Computed properties of BeMg2SeTe2 (Imm2)

BeMg2SeTe2 was derived from BeZn2SeTe2 (Imm2; itself made from ZnTe by substitution) by replacing Zn by Mg.

We optimised the atoms and lattice with plane-wave HSE06 in VASP, keeping the symmetry. We then ran mBJ (VASP) on the result. For comparison we relaxed it with r2SCAN (VASP) and the machine-learned potential SevenNet-0+D3(BJ).

Computing times, on virtual CPUs of a shared AMD EPYC server
Method | k-points | One run
HSE06 (VASP) | 4×4×4 | 3.1 min on 6 CPUs
r2SCAN (VASP) | 6×6×6 | 4.4 min on 1 CPU
mBJ (VASP) | 6×6×6 | 2.1 min on 1 CPU
mTASK (VASP) | 6×6×6 | 3.9 min on 1 CPU
SevenNet-0+D3(BJ) | n/a | under 1 s on 1 CPU
One run is the wall time to compute the 6-atom cell from scratch, at fixed geometry with those k-points, plus any analysis of its bands, orbitals and charges, which differs between methods. Semilocal runs correct the energies, forces and stresses of HSE06 (VASP) for a coarse k-mesh, and a single run's time leaves them out.

Spin-orbit coupling is left out of the properties listed below, though the crystal holds Te. The HSE06 k-mesh is coarse, which can put its gap about 0.05 eV off.

Band gap (eV): HSE06 gives 2.51, r2SCAN gives 2.19, mBJ gives 2.58
Formation energy (eV/atom): HSE06 gives −0.900, r2SCAN gives −0.917, SevenNet-0+D3(BJ) gives −0.732
Volume per atom (Å³): HSE06 gives 27.13, r2SCAN gives 27.30, SevenNet-0+D3(BJ) gives 26.48
Bulk modulus (GPa): SevenNet-0+D3(BJ) gives 49
Harmonic-mean electron mass (m_e): HSE06 gives 0.399, r2SCAN gives 0.411, mBJ gives 0.460
Harmonic-mean hole mass (m_e): HSE06 gives 0.66, r2SCAN gives 0.69, mBJ gives 0.75

In HSE06 the gap is direct; the valence edge is mainly Te p. mTASK in the program VASP disagrees on the band gap, giving 3.53 eV.

At 0 K, SevenNet-0+D3(BJ) finds no imaginary vibration in a supercell of 24 atoms.

The crystal is orthorhombic (Imm2). Its primitive cell in POSCAR format:
BeMg2SeTe2
1.0
-4.1655 0 0
0 0 -6.0567
2.0827 -6.4519 -3.0283
Be Mg Se Te
1 2 1 2
Direct
0.5 0.9836 0
0.1532 0.3643 0.3065
0.8468 0.6708 0.6935
0 0.7907 0
0.6527 0.0676 0.3054
0.3473 0.373 0.6946

Mg has 1 Se at 2.58 and 3 Te at 2.75 to 2.79 Å; Be has 2 Se at 2.39 and 2 Te at 2.44 Å.